Relaxed structures from a DFT study of interstitial C in Y3Al5O12 (Ia-3d)

They can include metastable forms and reference structures, such as a clean host or a free molecule. Learned potentials proposed many of the starting structures, and made any amorphous part.

A periodic cell (Al20CO48Y12, charge +2), relaxed in r2SCAN:
81
Lattice="6.0052 6.0052 -6.0052 6.0052 6.0052 6.0052 6.0052 -6.0052 -6.0052" pbc="T T T"
O 11.608 0.603 -10.263
Al 10.453 -0.029 -9.095
O 13.227 2.395 -8.655
O 9.347 1.189 -8.456
Al 12.026 3.027 -7.54
O 8.392 3.403 -7.232
O 7.774 -0.377 -6.643
O 11.301 1.843 -6.465
O 6.617 -4.238 -6.403
O 12.704 4.189 -6.353
Al 11.887 -0.007 -6.234
Al 8.977 -1.472 -5.962
Y 8.954 1.5 -6.03
Al 9.004 4.505 -5.995
Y 15.046 4.564 -6.026
O 6.585 1.786 -5.646
O 10.204 -0.328 -5.416
O 7.801 5.659 -5.437
O 13.801 6.378 -5.384
O 8.396 -2.616 -4.76
O 9.528 3.365 -4.77
Y 11.732 3.227 -4.562
Y 6.009 -3.013 -4.537
O 12.248 0.745 -4.52
Al 5.978 3.006 -4.52
O 6.404 -0.604 -4.248
O 11.623 5.432 -4.2
O 15.321 4.702 -3.657
O 8.639 1.207 -3.618
O 9.367 7.228 -3.538
O 4.731 2.416 -3.412
O 7.192 3.588 -3.376
O 13.223 8.43 -3.376
Y 7.484 5.969 -3.065
Al 3.018 -3.01 -3.011
Al 8.978 -2.987 -2.986
Y 4.588 -0.03 -3.03
Al 7.518 0 -3.019
Y 10.488 -0.02 -3.019
Al 8.961 2.975 -2.984
Al 10.489 6.005 -2.966
Y 13.489 6.019 -3.005
Al 3.063 3.012 -2.783
O 4.813 -2.383 -2.672
O 10.781 2.365 -2.665
O 13.239 3.496 -2.709
O 8.65 -1.201 -2.39
O 9.372 4.764 -2.406
O 2.925 1.204 -2.061
O 5.574 5.361 -1.894
O 6.391 0.595 -1.794
O 11.626 6.632 -1.785
Y 6.005 2.986 -1.508
Al 12.011 2.962 -1.533
Y 12.01 9.001 -1.504
O 8.371 2.624 -1.213
O 3.661 3.436 -1.129
O 9.556 8.673 -1.135
O 7.732 6.313 -0.728
O 10.192 0.374 -0.623
O 4.299 -0.465 -0.532
O 11.417 4.197 -0.414
Al 9.004 7.365 -0.166
Al 6.037 0.021 -0.01
Al 11.993 0.023 0.002
Al 8.991 1.512 0.003
Y 8.984 4.462 -0.009
Al 12.005 5.983 -0.025
Y 3.118 1.518 0.142
O 6.555 4.267 0.348
O 5.434 1.792 0.383
O 11.397 10.241 0.358
O 10.205 6.325 0.552
O 9.599 2.648 1.204
O 8.084 8.009 1.329
Al 6.005 3.043 1.506
C 7.362 7.089 1.981
O 8.678 4.809 2.48
O 4.771 3.607 2.652
Al 7.789 5.953 3.475
O 6.336 5.414 4.22

A periodic cell (Al20CO48Y12, charge +4), relaxed in r2SCAN:
81
Lattice="6.0052 6.0052 -6.0052 6.0052 6.0052 6.0052 6.0052 -6.0052 -6.0052" pbc="T T T"
O 11.624 0.633 -10.241
Al 10.48 0.056 -9.052
Al 9.094 -2.728 -8.869
O 13.234 2.39 -8.63
O 9.352 1.245 -8.387
Al 12.027 2.994 -7.512
O 8.324 3.655 -7.302
O 7.819 -0.357 -6.646
O 6.672 -4.252 -6.415
O 12.601 4.246 -6.375
O 11.423 1.8 -6.331
Al 11.963 -0.029 -6.159
Y 15.016 4.584 -6.059
Al 9.01 -1.463 -5.957
Y 8.981 1.509 -6.014
Al 17.969 6.012 -5.974
Al 9.015 4.571 -5.929
O 6.595 1.786 -5.638
O 10.258 -0.319 -5.382
O 7.773 5.662 -5.376
O 13.777 6.398 -5.41
O 9.563 3.377 -4.813
O 8.392 -2.575 -4.745
Y 6.032 -3.013 -4.527
Al 5.957 2.991 -4.494
Y 11.778 3.218 -4.532
O 11.547 5.451 -4.286
O 6.403 -0.602 -4.244
O 12.612 0.677 -4.182
O 15.331 4.85 -3.668
O 8.659 1.212 -3.64
O 9.346 7.238 -3.556
O 4.66 2.423 -3.361
O 7.178 3.572 -3.367
O 13.223 8.449 -3.344
Y 4.597 -0.015 -3.126
Al 8.963 -2.967 -2.983
Al 7.532 0.011 -3.021
Y 10.523 -0.012 -2.997
Al 8.962 2.97 -2.994
Y 7.471 5.967 -3.026
Al 10.465 6.001 -2.995
Y 13.46 6.104 -3.046
O 10.806 2.372 -2.668
O 13.256 3.555 -2.725
O 4.809 -2.43 -2.647
O 8.655 -1.183 -2.368
O 9.362 4.757 -2.428
O 6.364 0.616 -1.828
O 5.557 5.373 -1.845
O 11.612 6.602 -1.803
Y 6.019 2.984 -1.484
Al 12.04 2.965 -1.53
Y 11.865 8.929 -1.466
O 8.371 2.62 -1.233
O 3.565 3.341 -1.15
O 9.54 8.675 -1.147
O 4.055 -0.275 -0.779
O 7.756 6.305 -0.67
O 10.198 0.366 -0.628
O 11.443 4.194 -0.409
Al 9.03 7.365 -0.165
Al 6.027 0.062 -0.054
Al 8.991 1.499 -0.037
Y 9.026 4.443 -0.038
Al 12.04 5.965 -0.037
Y 3.034 1.547 0.216
O 5.398 1.795 0.378
O 6.569 4.256 0.37
O 11.332 10.215 0.406
O 10.235 6.34 0.555
O 9.65 2.584 1.165
O 8.23 8.156 1.357
Al 5.992 3.032 1.513
C 7.687 7.24 2.155
O 8.74 4.698 2.342
O 4.753 3.593 2.646
Al 9.099 2.923 2.89
O 8.294 7.004 3.267
Al 7.851 5.151 3.742
O 6.251 5.31 4.276

A periodic cell (Al20CO48Y12), relaxed in r2SCAN:
81
Lattice="6.0052 6.0052 -6.0052 6.0052 6.0052 6.0052 6.0052 -6.0052 -6.0052" pbc="T T T"
O 11.64 0.604 -10.254
Al 10.496 -0.018 -9.074
Al 9.069 2.946 -8.996
O 13.255 2.392 -8.65
O 9.387 1.184 -8.415
Al 12.056 2.99 -7.503
O 8.421 3.341 -7.21
O 7.802 -0.354 -6.61
O 6.604 -4.227 -6.397
O 11.399 1.813 -6.371
O 12.621 4.242 -6.381
Al 9.013 -1.494 -6.014
Al 6.007 -0.003 -6.002
Y 9.027 1.49 -5.971
Al 9.002 4.501 -6.016
Y 14.995 4.481 -5.981
Al 6.009 6 -6.008
O 6.606 1.782 -5.632
O 10.249 -0.373 -5.417
O 7.795 5.64 -5.427
O 13.792 6.373 -5.4
O 8.411 -2.625 -4.8
O 14.38 2.587 -4.803
O 9.573 3.391 -4.774
Y 6.015 -3.007 -4.513
Al 5.995 2.996 -4.51
Y 11.855 3.223 -4.501
O 6.387 -0.604 -4.223
O 11.621 5.473 -4.214
O 12.115 1.205 -3.733
O 8.63 1.212 -3.595
O 15.358 4.773 -3.64
O 9.383 7.24 -3.624
O 4.773 2.391 -3.391
O 7.207 3.605 -3.38
O 13.229 8.404 -3.38
Y 7.518 6.009 -3.05
Y 4.557 -0.005 -3.018
Al 7.498 -0.002 -3.007
Al 8.965 3.028 -2.965
Al 14.98 2.974 -3.017
Al 10.489 6.036 -2.979
Y 13.507 6.013 -2.986
Y 10.434 0.013 -2.885
O 4.848 -2.452 -2.634
O 13.196 3.633 -2.65
O 10.654 2.531 -2.5
O 8.615 -1.219 -2.387
O 9.351 4.821 -2.407
O 2.687 1.176 -2.341
O 5.619 5.375 -1.867
O 6.379 0.61 -1.79
O 11.637 6.612 -1.776
Y 5.994 2.974 -1.523
Al 11.992 3.011 -1.501
Y 12.013 8.987 -1.503
O 8.339 2.631 -1.196
O 3.585 3.379 -1.235
O 9.625 8.648 -1.22
O 7.843 6.367 -0.763
O 4.232 -0.393 -0.601
O 10.207 0.348 -0.61
O 11.427 4.232 -0.345
Al 5.987 5.976 -0.189
Al 6.009 0.032 -0.012
Y 3.016 1.506 -0.003
Al 8.994 1.498 -0.011
Y 8.997 4.499 0.013
Al 9.004 7.49 -0.034
O 6.61 4.16 0.294
O 5.38 1.79 0.355
O 11.402 10.221 0.371
O 10.21 6.366 0.606
O 9.635 2.601 1.199
Al 6.007 3.003 1.486
C 6.756 6.359 1.542
O 8.8 4.685 2.489
O 4.795 3.625 2.626
Al 3.01 3.005 2.991
Al 7.67 5.845 3.15
O 6.383 5.335 4.231

A periodic cell (Al20CO48Y12, atomic moments summing to 1.3 μB), relaxed in r2SCAN:
81
Lattice="6.0052 6.0052 -6.0052 6.0052 6.0052 6.0052 6.0052 -6.0052 -6.0052" pbc="T T T"
O 11.63 0.612 -10.256
Al 10.489 -0.008 -9.069
Al 9.037 2.969 -9.003
O 13.235 2.396 -8.654
O 9.384 1.202 -8.413
Al 12.036 2.983 -7.501
O 8.409 3.354 -7.214
O 7.782 -0.351 -6.616
O 6.599 -4.227 -6.406
O 12.619 4.235 -6.392
O 11.422 1.789 -6.34
Al 8.987 -1.499 -6.032
Y 9.006 1.496 -5.991
Al 9.005 4.502 -6.012
Y 15.008 4.486 -5.999
Al 18.001 5.998 -6.003
O 6.596 1.78 -5.636
O 10.222 -0.375 -5.454
O 7.794 5.644 -5.423
O 13.796 6.374 -5.411
O 8.398 -2.622 -4.803
O 14.389 2.622 -4.794
O 9.59 3.386 -4.79
Y 6.007 -3.011 -4.518
Al 5.987 2.993 -4.511
Y 11.909 3.195 -4.489
O 6.388 -0.6 -4.226
O 11.628 5.453 -4.218
O 8.661 1.203 -3.622
O 15.36 4.786 -3.639
O 9.378 7.237 -3.626
O 12.423 1.253 -3.488
O 4.773 2.385 -3.39
O 7.213 3.593 -3.394
O 13.223 8.413 -3.381
Al 9.005 -3.004 -3.013
Y 4.543 -0.013 -3.024
Al 7.525 -0.003 -3.016
Y 10.509 -0.031 -2.989
Al 8.98 3.022 -2.989
Al 14.991 2.993 -3.01
Y 7.513 6.008 -3.044
Al 10.488 6.029 -2.989
Y 13.513 6.017 -2.991
O 4.822 -2.442 -2.634
O 10.69 2.547 -2.574
O 13.214 3.666 -2.624
O 8.647 -1.218 -2.404
O 9.344 4.823 -2.408
O 2.732 1.18 -2.307
O 5.615 5.373 -1.876
O 6.387 0.603 -1.805
O 11.632 6.61 -1.786
Y 6.003 2.96 -1.538
Al 11.993 3.016 -1.509
Y 11.991 8.975 -1.502
O 8.365 2.625 -1.222
O 3.597 3.38 -1.233
O 9.604 8.634 -1.22
O 7.797 6.364 -0.742
O 4.234 -0.393 -0.601
O 10.216 0.357 -0.631
O 11.407 4.226 -0.351
Al 5.97 5.936 -0.179
Al 6.013 0.02 -0.019
Y 3.028 1.513 0.011
Al 9.003 1.497 -0.025
Y 8.982 4.503 -0.011
Al 11.997 6 -0.004
Al 8.965 7.491 -0.016
O 6.608 4.151 0.259
O 5.392 1.782 0.352
O 11.383 10.215 0.383
O 10.192 6.365 0.599
O 9.61 2.62 1.197
Al 6.011 3.011 1.474
C 6.626 6.325 1.627
O 8.724 4.734 2.482
O 4.788 3.609 2.614
Al 7.647 5.883 3.255
O 6.37 5.3 4.282

A periodic cell (Al20CO48Y12, charge -2), relaxed in r2SCAN:
81
Lattice="6.0052 6.0052 -6.0052 6.0052 6.0052 6.0052 6.0052 -6.0052 -6.0052" pbc="T T T"
O 11.659 0.619 -10.201
Al 10.529 -0.013 -8.996
Al 9.006 3 -8.984
O 13.26 2.436 -8.674
O 9.379 1.202 -8.451
Al 12.042 3.038 -7.548
O 8.447 3.313 -7.187
O 11.419 1.727 -6.652
O 7.779 -0.366 -6.606
O 12.621 4.21 -6.361
O 6.638 -4.227 -6.343
Al 8.954 -1.574 -6.096
Al 6.026 0.013 -5.971
Al 9.001 4.466 -5.979
Y 15.018 4.484 -5.959
Al 12.005 5.995 -5.972
Y 9.233 1.412 -5.894
Al 6.028 5.98 -5.942
O 10.267 -0.576 -5.718
O 6.594 1.774 -5.614
O 7.808 5.615 -5.351
O 13.799 6.365 -5.381
O 8.406 -2.648 -4.807
O 14.482 2.644 -4.783
O 9.608 3.402 -4.739
Y 6.017 -3.003 -4.494
Al 6.023 2.971 -4.472
Y 12.02 3.007 -4.462
O 10.945 1.236 -4.371
C 12.257 0.631 -4.3
O 6.375 -0.603 -4.185
O 11.659 5.44 -4.188
O 15.39 4.778 -3.578
O 9.394 7.221 -3.598
O 8.58 1.208 -3.535
O 4.804 2.356 -3.359
O 7.239 3.584 -3.355
O 13.221 8.408 -3.359
Y 4.464 -0.024 -2.996
Al 7.493 -0.016 -2.96
Al 3.006 2.957 -3
Al 9.024 2.98 -2.965
Y 7.535 5.985 -3.006
Al 10.514 6.005 -2.978
Y 13.525 6.012 -2.96
Y 10.512 -0.023 -2.806
O 4.8 -2.359 -2.657
O 13.249 3.622 -2.591
O 2.647 1.172 -2.365
O 10.723 2.519 -2.393
O 9.377 4.799 -2.377
O 8.61 -1.241 -2.346
O 5.702 5.3 -1.877
O 11.636 6.606 -1.761
O 6.344 0.571 -1.749
Y 6.02 2.957 -1.495
Y 12.053 8.992 -1.462
Al 12.046 3.023 -1.447
O 8.369 2.598 -1.184
O 3.575 3.269 -1.249
O 9.621 8.635 -1.198
O 7.859 6.348 -0.713
O 4.215 -0.401 -0.568
O 10.236 0.35 -0.503
O 11.459 4.241 -0.305
Al 6.033 5.942 -0.11
Y 3.016 1.462 0.016
Al 9.007 1.498 0.032
Y 9.012 4.492 -0.009
Al 9.001 7.488 0.002
O 6.699 4.132 0.3
O 5.391 1.788 0.397
O 11.404 10.204 0.436
O 10.212 6.357 0.629
O 9.617 2.644 1.225
Al 6.012 3.039 1.506
O 8.598 4.788 2.432
O 4.795 3.59 2.664
Al 3.022 3.005 3.006
Al 7.421 6.019 3.041
O 6.43 5.324 4.363

A periodic cell (Al20CO48Y12, charge -1, atomic moments summing to 0.6 μB), relaxed in r2SCAN:
81
Lattice="6.0052 6.0052 -6.0052 6.0052 6.0052 6.0052 6.0052 -6.0052 -6.0052" pbc="T T T"
O 11.634 0.604 -10.251
Al 10.495 -0.017 -9.061
Al 9.067 2.947 -8.998
O 13.248 2.397 -8.656
O 9.385 1.189 -8.418
Al 12.052 2.987 -7.501
O 8.42 3.332 -7.208
O 7.784 -0.343 -6.616
O 6.607 -4.219 -6.39
O 11.389 1.813 -6.375
O 12.627 4.245 -6.393
Al 8.982 -1.503 -6.035
Y 9.037 1.494 -5.964
Al 8.997 4.499 -6.018
Y 15.011 4.488 -6.004
O 6.596 1.781 -5.628
O 10.209 -0.389 -5.451
O 7.797 5.639 -5.413
O 13.802 6.378 -5.412
O 8.397 -2.63 -4.809
O 14.391 2.639 -4.799
O 9.571 3.399 -4.777
Y 6.01 -3.003 -4.516
Al 5.983 2.991 -4.506
Y 11.875 3.201 -4.487
O 6.398 -0.588 -4.215
O 11.627 5.486 -4.213
O 12.13 1.298 -3.657
O 8.663 1.214 -3.608
O 15.365 4.781 -3.636
O 9.377 7.24 -3.631
O 4.766 2.382 -3.389
O 7.202 3.595 -3.385
O 13.233 8.409 -3.38
Y 4.543 -0.008 -3.015
Al 7.537 0.001 -3.004
Y 10.548 -0.042 -3.002
Al 8.974 3.033 -2.968
Al 14.971 2.975 -3.017
Y 7.514 6.014 -3.035
Al 10.485 6.038 -2.981
Y 13.511 6.011 -2.986
O 4.85 -2.456 -2.638
O 13.218 3.672 -2.62
O 10.65 2.624 -2.486
O 8.637 -1.232 -2.4
O 9.329 4.842 -2.409
O 2.684 1.165 -2.338
O 5.615 5.378 -1.853
O 6.391 0.605 -1.797
O 11.633 6.615 -1.777
Y 5.998 2.964 -1.531
Al 12.001 3.02 -1.502
Y 12.01 8.986 -1.496
O 8.34 2.625 -1.211
O 3.58 3.367 -1.237
O 9.612 8.635 -1.212
O 7.83 6.374 -0.786
O 4.232 -0.397 -0.603
O 10.226 0.348 -0.629
O 11.434 4.239 -0.329
Al 5.993 5.969 -0.145
Al 6.015 0.026 -0.014
Y 3.011 1.498 -0.008
Al 9.014 1.494 -0.038
Y 8.974 4.508 0.018
Al 12 6.007 0.005
Al 8.958 7.491 -0.005
O 6.635 4.117 0.25
O 5.382 1.784 0.352
O 11.39 10.215 0.385
O 10.193 6.371 0.611
O 9.63 2.598 1.189
Al 6.02 3.009 1.476
C 6.676 6.279 1.607
O 8.81 4.681 2.495
O 4.794 3.587 2.622
Al 3.007 2.998 2.995
Al 7.636 5.835 3.13
O 6.408 5.31 4.291
Al 6.004 6.001 6

A periodic cell (Al20CO48Y12, charge +1, atomic moments summing to 0.6 μB), relaxed in r2SCAN:
81
Lattice="6.0052 6.0052 -6.0052 6.0052 6.0052 6.0052 6.0052 -6.0052 -6.0052" pbc="T T T"
O 11.621 0.595 -10.26
Al 10.464 -0.035 -9.09
Al 9.029 2.977 -9.01
Al 14.995 3.011 -8.994
O 13.236 2.397 -8.658
O 9.345 1.175 -8.466
Al 12.027 3.028 -7.545
O 8.399 3.368 -7.219
O 7.767 -0.369 -6.63
O 11.274 1.84 -6.522
O 6.622 -4.238 -6.4
O 12.687 4.2 -6.371
Al 11.894 -0.001 -6.201
Al 8.964 -1.487 -5.982
Y 8.973 1.495 -6.018
Al 9.011 4.49 -5.998
Y 15.033 4.538 -6.022
O 6.581 1.782 -5.636
O 10.184 -0.356 -5.431
O 7.808 5.644 -5.425
O 13.803 6.37 -5.396
O 8.396 -2.631 -4.772
O 9.551 3.363 -4.766
O 14.074 2.173 -4.703
O 12.133 0.812 -4.558
Y 6.01 -3.016 -4.537
Al 5.982 3.006 -4.516
Y 11.793 3.163 -4.544
O 6.411 -0.602 -4.24
O 11.625 5.424 -4.199
O 15.34 4.706 -3.67
O 8.648 1.212 -3.607
O 9.374 7.224 -3.552
O 4.737 2.417 -3.412
O 7.196 3.587 -3.372
O 13.222 8.416 -3.378
Y 4.585 -0.042 -3.018
Al 7.529 -0.002 -3.012
Y 10.522 0.002 -3.039
Al 8.976 2.99 -2.978
Y 7.491 5.977 -3.042
Al 10.492 6 -2.967
Y 13.492 5.992 -2.997
Al 3.031 2.997 -2.831
O 4.825 -2.389 -2.685
O 10.775 2.397 -2.628
O 13.245 3.594 -2.643
O 8.662 -1.206 -2.395
O 9.362 4.775 -2.394
O 2.923 1.193 -2.09
O 5.582 5.359 -1.879
O 6.397 0.597 -1.791
O 11.625 6.623 -1.78
Y 5.991 2.99 -1.507
Al 12.018 2.98 -1.519
Y 12.019 8.992 -1.506
O 8.367 2.629 -1.208
O 3.642 3.422 -1.156
O 9.56 8.653 -1.136
O 7.732 6.327 -0.71
O 10.201 0.36 -0.625
O 4.29 -0.462 -0.546
O 11.41 4.202 -0.385
Al 8.97 7.398 -0.089
Al 6.032 0.002 -0.003
Al 12.01 0.011 -0.009
Al 8.998 1.504 -0.007
Y 8.963 4.476 0.028
Al 11.997 5.988 -0.014
Y 3.106 1.501 0.112
O 5.428 1.784 0.377
O 6.562 4.254 0.355
O 11.407 10.236 0.352
O 10.192 6.333 0.579
O 9.605 2.629 1.202
Al 6.004 3.028 1.505
C 7.313 7.153 1.984
O 8.699 4.756 2.498
O 4.778 3.599 2.653
Al 7.771 5.977 3.357
O 6.37 5.404 4.208

A periodic cell (Al20CO48Y12, charge +3, atomic moments summing to 0.7 μB), relaxed in r2SCAN:
81
Lattice="6.0052 6.0052 -6.0052 6.0052 6.0052 6.0052 6.0052 -6.0052 -6.0052" pbc="T T T"
O 11.617 0.612 -10.225
Al 10.473 0.025 -9.032
Al 9.026 -2.825 -8.923
O 13.233 2.399 -8.637
O 9.348 1.235 -8.383
Al 12.024 2.997 -7.511
O 8.331 3.694 -7.33
O 7.813 -0.36 -6.636
O 6.645 -4.25 -6.396
O 11.398 1.8 -6.358
O 12.602 4.237 -6.373
Al 11.986 -0.009 -6.107
Al 9.009 -1.478 -5.98
Y 8.991 1.5 -6.013
Y 15.007 4.564 -6.046
Al 17.962 6.007 -5.967
Al 9.027 4.571 -5.939
O 6.614 1.793 -5.646
O 10.248 -0.333 -5.383
O 7.777 5.663 -5.388
O 13.771 6.388 -5.408
O 8.396 -2.581 -4.754
O 9.57 3.372 -4.819
O 14.247 2.307 -4.662
Y 6.017 -3.015 -4.52
Al 5.963 2.987 -4.495
Y 11.825 3.157 -4.518
O 11.558 5.435 -4.271
O 6.4 -0.602 -4.238
O 12.547 0.762 -4.219
O 8.656 1.214 -3.634
O 15.33 4.815 -3.649
O 9.349 7.234 -3.569
O 4.681 2.403 -3.366
O 7.179 3.581 -3.369
O 13.221 8.436 -3.339
Y 4.58 0.004 -3.121
Al 8.973 -2.968 -2.984
Al 7.53 0.01 -3.015
Y 10.547 0.011 -3.005
Al 8.962 2.98 -2.99
Y 7.466 5.98 -3.003
Al 10.47 5.998 -2.994
Y 13.464 6.066 -3.039
O 13.217 3.6 -2.689
O 4.808 -2.426 -2.645
O 10.776 2.392 -2.645
O 8.66 -1.184 -2.372
O 9.353 4.766 -2.426
O 6.364 0.615 -1.823
O 5.564 5.378 -1.813
O 11.621 6.597 -1.802
Y 6.003 2.997 -1.491
Al 12.023 2.967 -1.518
Y 11.87 8.929 -1.469
O 8.362 2.626 -1.224
O 3.541 3.321 -1.184
O 9.551 8.664 -1.159
O 4.115 -0.277 -0.721
O 7.766 6.337 -0.675
O 10.193 0.358 -0.618
O 11.431 4.195 -0.391
Al 9.019 7.406 -0.094
Al 6.005 0.046 -0.045
Al 8.984 1.494 -0.033
Y 9.013 4.462 -0.024
Al 12.036 5.969 -0.032
Y 3.026 1.546 0.195
O 5.398 1.803 0.378
O 6.582 4.254 0.379
O 11.336 10.209 0.404
O 10.252 6.353 0.552
O 9.646 2.578 1.168
Al 6.001 3.026 1.515
C 7.818 7.095 1.98
O 8.746 4.674 2.334
O 4.76 3.593 2.642
Al 9.09 2.923 2.903
O 8.321 7.031 3.264
Al 7.837 5.217 3.691
O 6.248 5.312 4.275

A periodic cell (Al20CO48Y12, charge +4), relaxed in r2SCAN:
81
Lattice="6.0052 6.0052 -6.0052 6.0052 6.0052 6.0052 6.0052 -6.0052 -6.0052" pbc="T T T"
O 11.655 0.631 -10.23
Al 9.045 -2.963 -8.972
Al 10.549 0.022 -8.991
Al 9.039 2.992 -8.975
O 13.27 2.531 -8.643
O 9.404 1.208 -8.363
Al 12.045 3.033 -7.494
O 8.435 3.407 -7.212
O 7.724 -0.326 -6.676
O 6.626 -4.209 -6.371
O 11.526 1.729 -6.413
O 12.615 4.25 -6.318
Al 8.971 -1.461 -6.113
Al 11.874 -0.065 -6.012
Y 9.004 1.52 -6.042
Al 9.085 4.511 -5.993
Y 15.057 4.528 -5.991
Al 6.094 -0.094 -5.791
O 6.557 1.751 -5.737
O 10.174 -0.362 -5.436
O 7.839 5.648 -5.438
O 13.794 6.38 -5.399
O 8.338 -2.552 -4.912
O 9.666 3.317 -4.821
O 14.408 2.687 -4.732
Y 5.981 -3.033 -4.49
Y 12.087 2.873 -4.522
Al 6.041 2.989 -4.537
O 12.475 0.56 -4.308
O 6.438 -0.671 -4.124
O 11.543 5.214 -4.073
O 8.664 1.171 -3.645
O 15.414 4.832 -3.61
O 9.239 7.377 -3.586
O 4.825 2.42 -3.4
O 7.32 3.59 -3.415
O 13.22 8.378 -3.329
Al 8.909 -2.794 -3.236
Y 7.448 5.905 -3.225
Al 9.056 2.865 -3.082
Al 7.56 -0.008 -2.968
Y 10.552 0.01 -3.018
C 10.871 5.426 -3.035
Y 13.616 6.039 -3.036
Y 4.539 -0.04 -2.912
O 10.843 2.385 -2.66
O 9.744 4.921 -2.699
O 4.79 -2.401 -2.601
O 13.248 3.653 -2.619
O 8.704 -1.203 -2.352
O 2.678 1.228 -2.408
O 11.35 6.329 -2.166
Al 9.691 7.032 -1.967
O 6.444 0.666 -1.802
O 5.733 5.411 -1.808
Y 6.041 3.018 -1.519
Al 12.041 3.011 -1.492
Y 12.157 9.238 -1.501
O 8.514 2.731 -1.252
O 3.667 3.404 -1.241
O 9.891 8.491 -1.029
O 8.352 6.414 -0.929
O 4.289 -0.346 -0.564
O 10.227 0.377 -0.622
O 11.399 4.242 -0.362
Al 6.071 0.055 -0.119
Al 12.016 0.052 -0.026
Y 3.025 1.527 -0.028
Al 9.023 1.515 -0.028
Y 9.011 4.462 0.175
Al 9.152 7.508 0.318
O 5.442 1.768 0.382
O 6.63 4.242 0.364
O 11.47 10.279 0.392
O 10.317 6.302 0.761
O 9.604 2.591 1.25
Al 6.013 2.994 1.511
O 8.648 4.771 2.419
O 4.779 3.623 2.635
Al 7.552 6.024 2.999
O 6.395 5.461 4.199

A periodic cell (Al20CO48Y12, charge +3, atomic moments summing to 0.7 μB), relaxed in r2SCAN:
81
Lattice="6.0052 6.0052 -6.0052 6.0052 6.0052 6.0052 6.0052 -6.0052 -6.0052" pbc="T T T"
Al 11.957 0.021 -11.872
O 11.618 0.677 -10.221
Al 10.495 0.021 -9.015
Al 8.987 2.964 -8.985
Al 14.983 3.002 -8.999
O 13.197 2.414 -8.662
O 9.393 1.237 -8.383
Al 11.986 3.011 -7.528
O 8.367 3.377 -7.232
O 7.785 -0.374 -6.634
O 12.613 4.253 -6.434
O 11.462 1.791 -6.32
Al 9.018 -1.473 -6.008
Al 5.994 0.023 -5.974
Y 8.988 1.523 -6.006
Al 8.96 4.541 -6.039
Y 14.99 4.503 -6.029
O 6.604 1.782 -5.643
O 10.277 -0.339 -5.392
O 7.764 5.726 -5.449
O 13.813 6.385 -5.432
O 8.383 -2.627 -4.81
O 14.392 2.663 -4.776
O 9.587 3.404 -4.815
Y 11.944 3.176 -4.595
Y 5.999 -2.949 -4.491
Al 6.047 3.039 -4.543
O 6.339 -0.615 -4.217
O 11.689 5.4 -4.196
O 8.611 1.197 -3.649
O 15.338 4.826 -3.602
O 9.391 7.226 -3.59
O 4.833 2.463 -3.424
O 7.245 3.648 -3.404
O 13.213 8.388 -3.373
Y 10.398 -0.071 -3.072
Al 8.973 2.989 -3.061
Y 4.446 0.016 -2.997
Al 7.459 0.01 -3.013
Al 3.133 3.062 -3.018
Y 7.533 6.016 -3.029
Al 10.524 6.016 -3.003
Y 13.522 6.113 -3.029
O 4.737 -2.367 -2.653
O 10.831 2.274 -2.739
O 13.173 3.235 -2.625
O 8.607 -1.202 -2.408
O 9.445 4.75 -2.411
O 2.838 1.318 -2.273
Al 13.149 1.288 -2.339
O 5.648 5.416 -1.851
O 6.331 0.641 -1.815
O 11.643 6.61 -1.776
Y 6.029 2.99 -1.536
Al 11.78 3.12 -1.518
Y 11.959 8.914 -1.509
O 8.461 2.617 -1.266
O 3.676 3.444 -1.209
O 9.593 8.636 -1.208
O 4.239 -0.376 -0.568
O 10.267 0.352 -0.631
O 12.543 1.715 -0.634
O 7.785 6.387 -0.649
O 11.353 4.256 -0.337
Y 8.979 4.523 -0.073
Al 6.011 5.984 -0.14
Al 6.029 0.031 -0.035
Al 9.029 1.505 -0.018
Al 8.979 7.513 0.026
Y 3.182 1.543 0.08
O 6.618 4.236 0.299
O 11.467 10.257 0.293
O 5.439 1.807 0.384
O 10.178 6.361 0.639
O 9.572 2.683 1.212
Al 6.02 3.066 1.495
O 6.715 6.428 1.959
O 8.389 4.835 2.434
O 4.768 3.621 2.638
C 7.133 5.25 2.615
O 6.655 5.479 3.929
